Computed properties of ZnCdHgS3 (Cc)

ZnCdHgS3 was modelled from Cd2HgS3 (Cmc21) by replacing 50% of the Cd by Zn in an ordered pattern.

How was it computed?
We optimised the atoms and lattice with plane-wave HSE06 in our DFT code, keeping the symmetry. For comparison we relaxed it with r2SCAN (our DFT code) and r2SCAN+D3(BJ)-ATM+SOC (our DFT code).

Computing times, on virtual CPUs of a shared AMD EPYC server
Method | k-points | One run
HSE06 (our DFT code) | 3×3×3 | 85 s on 2 CPUs
r2SCAN (our DFT code) | 4×4×4 | 89 s on 1 CPU
r2SCAN+D3(BJ)-ATM+SOC (our DFT code) | 4×4×4 | 2.2 min on 2 CPUs
M08-HX (VASP) | 2×2×2 | not given
One run is the wall time to compute the 12-atom cell from scratch, at fixed geometry with those k-points, plus any analysis of its bands, orbitals and charges, which differs between methods. Semilocal runs correct the energies, forces and stresses of HSE06 (our DFT code) for a coarse k-mesh, and a single run's time leaves them out.

The formation energy's elemental references include the S8 molecule. The HSE06 k-mesh is coarse, which can put its gap about 0.05 eV off.

What does the calculation predict?
Property | HSE06 | r2SCAN | r2SCAN+D3(BJ)-ATM+SOC
Band gap (eV) | 1.85 | 1.24 | 1.27
Formation energy (eV/atom) | −0.665 | −0.679 | −0.720
Volume per atom (Å³) | 23.62 | 23.44 | 23.07
Bulk modulus (GPa) | 64 | 65 | n/a
Harmonic-mean electron mass (m_e) | n/a | 0.133 | 0.137

In HSE06 the gap is direct. M08-HX typically makes a semiconductor's gap 2.1 eV too wide. The hybrid M08-HX in the program VASP disagrees on the band gap, giving 4.21 eV. Local-orbital LDA in the program CP2K disagrees on the band gap, giving 0.56 eV.

What is known of its stability?
At 0 K, PBEsol in our DFT code finds no imaginary vibration at the zone centre.

Where are the atoms?
The crystal is monoclinic (Cc). Its primitive cell in extended XYZ format, in Å:
12
Lattice="6.0879 -3.5174 -0.003 6.0879 3.5174 -0.003 -0.0032 0 6.6169" pbc="T T T"
S 6.197 2.272 2.567
S 6.195 -2.272 5.876
S 8.125 1.026 5.669
S 3.934 -1.23 2.553
S 3.932 1.23 5.861
S 8.126 -1.026 2.361
Zn 8.116 1.133 3.304
Zn 8.114 -1.133 6.612
Cd 4.015 -1.197 0.006
Cd 4.014 1.197 3.315
Hg 6.134 2.312 0.002
Hg 6.132 -2.312 3.311